Relaxed structures: LiAuAgAl

In LiAuAgAl, every Ag atom was replaced by Cu or Pb. Each began in the structure of LiAuAgAl, and the atoms and the lattice relaxed within its symmetry.

LiAuCuAl (F-43m), held on the lattice of LiAuAgAl, relaxed in PBEsol (Quantum ESPRESSO):
{"group": "F-43m", "cell": {"a": 6.289}, "sites": [["Al", "4b", 0, 0, 0.5], ["Au", "4a", 0, 0, 0], ["Cu", "4d", 0.25, 0.25, 0.75], ["Li", "4c", 0.25, 0.25, 0.25]]}
